Crystal record: SrZn2P2 (I4/mmm)

This crystal was modelled from SrBe2P2 (I4/mmm; itself a constructed crystal) by replacing Be by Zn.

How was it computed?
VASP relaxed the cell in HSE06, with PBE PAW potentials (P, Zn, Sr_sv), a 450 eV cutoff, Gaussian smearing of 0.02 eV, 25% exact exchange screened at 0.2 1/Å, and energies, forces and stresses corrected to twice the k-points along each axis by r2SCAN's change. That geometry also served for PBEsol+SOC (GPAW). A copy was also relaxed with r2SCAN (VASP).

Computing times, on virtual CPUs of a shared AMD EPYC server
Method | k-points | One run
HSE06 (VASP) | 4×4×4 | not given
r2SCAN (VASP) | 7×7×7 | not given
PBEsol+SOC (GPAW) | 7×7×7 | 4.6 min on 2 CPUs
SCAN (VASP) | 7×7×7 | not given
HSE03 (VASP) | 4×4×4 | not given
One run is the wall time to compute the 5-atom cell from scratch, at fixed geometry with those k-points, plus any analysis of its bands, orbitals and charges, which differs between methods. Semilocal runs correct the energies, forces and stresses of HSE06 (VASP) and HSE03 (VASP) for a coarse k-mesh, and a single run's time leaves them out.

The formation energy's elemental references include orthorhombic P. The HSE06 k-mesh is coarse, which can put its gap about 0.05 eV off.

Where are the atoms?
The crystal is tetragonal (I4/mmm). Its primitive cell in POSCAR format:
SrZn2P2
1.0
0 -3.9455 0
-3.9455 0 0
1.9727 -1.9727 -6.4971
Zn P Sr
2 2 1
Direct
0.75 0.75 0.5
0.25 0.25 0.5
0.3648 0.6352 0.2703
0.6352 0.3648 0.7297
0 0 0

What does the calculation predict?
Band gap (eV): HSE06 gives 0.88, r2SCAN gives 0.51, PBEsol+SOC gives 0.13
Formation energy (eV/atom): HSE06 gives −0.697, r2SCAN gives −0.743
Volume per atom (Å³): HSE06 gives 20.23, r2SCAN gives 20.03
Harmonic-mean electron mass (m_e): r2SCAN gives 0.271
Harmonic-mean hole mass (m_e): r2SCAN gives 0.33

In HSE06 the valence edge is mainly P p; the conduction edge is mainly Zn s and Sr d.

What has been measured?
A sample of this composition has been made, with a cell that fits P-3m1 (Klüfers et al., 1980).

What is known of its stability?
At 0 K, HSE06 finds no imaginary vibration at the zone centre.